NiTeO3F (P21/c)

The starting structure is that of FeTeO3F (P21/c), with Fe replaced by Ni.

VASP relaxed the atoms and the lattice in PBE+U, with PBE PAW potentials (O, F, Ni_pv, Te), a 520 eV cutoff, Gaussian smearing of 0.05 eV, U = 6.2 eV on Ni d and 5×5×2 k-points along the computed cell's own vectors. r2SCAN was run once at that geometry, with no U, from the same starting spins. The spins are collinear and spin–orbit coupling is left out, so no moment has an orbital part. An atom's moment is the part within a sphere round it, so the atoms' moments needn't add up to the cell's. In a test, such moments on V to Ni lay typically 0.2 to 0.4 μB from measured ordered moments. In a test, a search of spin orders like the one below ended with antiparallel spins for three in four known antiferromagnets, and with parallel ones for seven in eight ferromagnets.

Computing times, on virtual CPUs of a shared Intel Xeon server
Method | k-points | Work | Runs | Total CPU time
PBE+U (VASP) | 5×5×2 | 1 cell of 24 atoms, relaxed | 14 | 15 h
r2SCAN (VASP) | 5×5×2 | 1 cell of 24 atoms, fixed geometry | 1 | 2.9 h
A total includes any relaxation, mostly from another method's geometry, and further runs for band edges, spin states, other properties or references, whose cells and meshes can differ.

A machine-learned potential finds that the relaxed structure, once disturbed, distorts and gains about 26 meV per atom or more. In a metal, r2SCAN tends to overstate moments. The PBE+U formation energy is against the pure elements, each relaxed by the same method but with no U on Ni. It includes the fitted corrections of Wang et al. (2021) that the Materials Project uses: −0.687 eV for each O, −0.462 eV for each F and −2.541 eV for each Ni. In a test on known compounds, such values lay typically 0.05 eV per atom from measured enthalpies, and over 0.18 in one case of ten. It doesn't show whether the crystal is stable against other compounds.

The crystal is monoclinic (P21/c). Its 24-atom cell in fractional coordinates:
a, b, c = 4.693, 5.097, 12.868 Å; α, β, γ = 90°, 108.07°, 90°
O 0.4269 0.9153 0.1865
O 0.8273 0.4251 0.5643
O 0.0166 0.4302 0.807
O 0.5731 0.0847 0.8135
O 0.1727 0.5749 0.4357
O 0.5731 0.4153 0.3135
O 0.9834 0.9302 0.693
O 0.4269 0.5847 0.6865
O 0.8273 0.0749 0.0643
O 0.1727 0.9251 0.9357
O 0.9834 0.5698 0.193
O 0.0166 0.0698 0.307
F 0.7053 0.9176 0.45
F 0.2947 0.0824 0.55
F 0.7053 0.5824 0.95
F 0.2947 0.4176 0.05
Ni 0.9239 0.2545 0.4363
Ni 0.0761 0.7455 0.5637
Ni 0.0761 0.7545 0.0637
Ni 0.9239 0.2455 0.9363
Te 0.7007 0.2909 0.6812
Te 0.7007 0.2091 0.1812
Te 0.2993 0.7909 0.8188
Te 0.2993 0.7091 0.3188

Spin moments in μB, in the same order of atoms:
PBE+U: −0.03 −0.01 0.00 −0.03 −0.01 0.03 0.00 0.03 0.01 0.01 0.00 0.00 0.02 0.02 −0.02 −0.02 1.78 1.78 −1.78 −1.78 −0.04 0.04 0.04 −0.04
r2SCAN: −0.07 −0.01 0.00 −0.07 −0.01 0.07 0.00 0.07 0.01 0.01 0.00 0.00 0.02 0.02 −0.02 −0.02 1.63 1.63 −1.63 −1.63 −0.08 0.08 0.08 −0.08

Net spin moment of the 24-atom cell: PBE+U gives 0.00 μB, r2SCAN gives 0.00 μB
Formation energy: PBE+U gives −1.557 eV/atom
Volume: PBE+U gives 12.19 Å³ per atom

In PBE+U the state given has antiparallel spins that cancel, and no gap or one of under 0.1 eV. Its spins started with sizes of 1 μB on Ni. The crystal was first relaxed from a start with parallel spins, and two other patterns of signs were then tried at that geometry. The lower lay 4 meV per atom of Ni below the first state, so it was relaxed in its turn and is the one given. The first had parallel spins, with a net moment of 7.34 μB for this cell. So small a difference leaves the true order open. The relaxation kept the symmetry of the atoms and their starting spins. Any distortions of under 0.02 Å were then averaged out.